Relaxed structures: Ca2PdAu3In2

One point defect at a time was put into Ca2PdAu3In2: Ca vacancy (14-fold site); Au vacancy (next to 3 Au, 4 Ca, 3 In and 1 Pd); Au vacancy (next to 1 Au, 4 Ca, 3 In and 3 Pd). The perfect cell has 32 atoms. Its lattice was held, and the atoms relaxed.

A neutral Ca vacancy (14-fold site) in Ca2PdAu3In2 (P3m1), 32-atom cell, relaxed in r2SCAN:
{"group": "P3m1", "cell": {"a": 9.392, "c": 9.13}, "sites": [["Au", "1b", "1/3", "2/3", 0.3572], ["Au", "1c", "2/3", "1/3", 0.2185], ["Au", "1c", "2/3", "1/3", 0.7713], ["Au", "3d", 0.1664, 0.3329, 0.15], ["Au", "3d", 0.1669, 0.3337, 0.8359], ["Au", "3d", 0.3335, 0.1668, 0.3495], ["Ca", "1b", "1/3", "2/3", 0.9999], ["Ca", "3d", 0.1628, 0.3257, 0.5015], ["Ca", "3d", 0.3558, 0.1779, 0.0007], ["In", "1a", 0, 0, 0.251], ["In", "1a", 0, 0, 0.7411], ["In", "3d", 0.0026, 0.5013, 0.7218], ["In", "3d", 0.0059, 0.503, 0.2657], ["Pd", "1b", "1/3", "2/3", 0.6705], ["Pd", "3d", 0.3283, 0.1642, 0.6737]]}

A neutral Ca vacancy (14-fold site) in Ca2PdAu3In2 (P3m1), 32-atom cell, relaxed in PBEsol:
{"group": "P3m1", "cell": {"a": 9.337, "c": 8.987}, "sites": [["Au", "1a", 0, 0, 0.2338], ["Au", "1a", 0, 0, 0.776], ["Au", "1b", "1/3", "2/3", 0.6439], ["Au", "3d", 0.0004, 0.5002, 0.1632], ["Au", "3d", 0.3331, 0.1666, 0.6519], ["Au", "3d", 0.5003, 0.0007, 0.8475], ["Ca", "1b", "1/3", "2/3", 0.9994], ["Ca", "3d", 0.3094, 0.1547, 0.9998], ["Ca", "3d", 0.5043, 0.0085, 0.4983], ["In", "1c", "2/3", "1/3", 0.2573], ["In", "1c", "2/3", "1/3", 0.7496], ["In", "3d", 0.1681, 0.3362, 0.2802], ["In", "3d", 0.1697, 0.3394, 0.7329], ["Pd", "1b", "1/3", "2/3", 0.3293], ["Pd", "3d", 0.3382, 0.1691, 0.3278]]}

A neutral Au vacancy (next to 3 Au, 4 Ca, 3 In and 1 Pd) in Ca2PdAu3In2 (P3m1), 32-atom cell, relaxed in r2SCAN:
{"group": "P3m1", "cell": {"a": 9.392, "c": 9.13}, "sites": [["Au", "1b", "1/3", "2/3", 0.1559], ["Au", "1b", "1/3", "2/3", 0.8352], ["Au", "3d", 0.332, 0.166, 0.1579], ["Au", "3d", 0.3342, 0.1671, 0.8321], ["Au", "3d", 0.5002, 0.0005, 0.3498], ["Ca", "1a", 0, 0, 0.0105], ["Ca", "1b", "1/3", "2/3", 0.5014], ["Ca", "3d", 0.3219, 0.161, 0.4994], ["Ca", "3d", 0.5011, 0.0022, 0.998], ["In", "1c", "2/3", "1/3", 0.2568], ["In", "1c", "2/3", "1/3", 0.7332], ["In", "3d", 0.1673, 0.3346, 0.2487], ["In", "3d", 0.1683, 0.3365, 0.7353], ["Pd", "1a", 0, 0, 0.6953], ["Pd", "3d", 0.5006, 0.0012, 0.6692]]}

A neutral Au vacancy (next to 3 Au, 4 Ca, 3 In and 1 Pd) in Ca2PdAu3In2 (P3m1), 32-atom cell, relaxed in PBEsol:
{"group": "P3m1", "cell": {"a": 9.337, "c": 8.987}, "sites": [["Au", "1c", "2/3", "1/3", 0.1633], ["Au", "1c", "2/3", "1/3", 0.8421], ["Au", "3d", 0.1669, 0.3337, 0.8421], ["Au", "3d", 0.167, 0.3341, 0.1674], ["Au", "3d", 0.5001, 0.0001, 0.6518], ["Ca", "1a", 0, 0, 0.9884], ["Ca", "1c", "2/3", "1/3", 0.4982], ["Ca", "3d", 0.0021, 0.5011, 0.0021], ["Ca", "3d", 0.1604, 0.3207, 0.5008], ["In", "1b", "1/3", "2/3", 0.2687], ["In", "1b", "1/3", "2/3", 0.7409], ["In", "3d", 0.333, 0.1665, 0.7512], ["In", "3d", 0.3367, 0.1684, 0.2643], ["Pd", "1a", 0, 0, 0.3047], ["Pd", "3d", 0.0012, 0.5006, 0.3316]]}

A neutral Au vacancy (next to 1 Au, 4 Ca, 3 In and 3 Pd) in Ca2PdAu3In2 (P3m1), 32-atom cell, relaxed in r2SCAN:
{"group": "P3m1", "cell": {"a": 9.392, "c": 9.13}, "sites": [["Au", "1b", "1/3", "2/3", 0.3522], ["Au", "1c", "2/3", "1/3", 0.1761], ["Au", "3d", 0.1653, 0.3306, 0.1509], ["Au", "3d", 0.167, 0.3341, 0.8325], ["Au", "3d", 0.3355, 0.1678, 0.3485], ["Ca", "1b", "1/3", "2/3", 0.9986], ["Ca", "1c", "2/3", "1/3", 0.5184], ["Ca", "3d", 0.1652, 0.3304, 0.4994], ["Ca", "3d", 0.3444, 0.1722, 0.9979], ["In", "1a", 0, 0, 0.2549], ["In", "1a", 0, 0, 0.7439], ["In", "3d", 0.004, 0.502, 0.2515], ["In", "3d", 0.5001, 0.0003, 0.7332], ["Pd", "1b", "1/3", "2/3", 0.6688], ["Pd", "3d", 0.3317, 0.1659, 0.6724]]}

A neutral Au vacancy (next to 1 Au, 4 Ca, 3 In and 3 Pd) in Ca2PdAu3In2 (P3m1), 32-atom cell, relaxed in PBEsol:
{"group": "P3m1", "cell": {"a": 9.337, "c": 8.987}, "sites": [["Au", "1a", 0, 0, 0.82], ["Au", "1b", "1/3", "2/3", 0.649], ["Au", "3d", 0.0007, 0.5004, 0.1664], ["Au", "3d", 0.3313, 0.1657, 0.6535], ["Au", "3d", 0.5015, 0.0029, 0.8474], ["Ca", "1a", 0, 0, 0.4803], ["Ca", "1b", "1/3", "2/3", 0.0012], ["Ca", "3d", 0.3211, 0.1606, 0.0026], ["Ca", "3d", 0.5015, 0.003, 0.5004], ["In", "1c", "2/3", "1/3", 0.2559], ["In", "1c", "2/3", "1/3", 0.745], ["In", "3d", 0.1663, 0.3326, 0.2678], ["In", "3d", 0.1688, 0.3377, 0.7474], ["Pd", "1b", "1/3", "2/3", 0.3312], ["Pd", "3d", 0.3361, 0.1681, 0.3295]]}
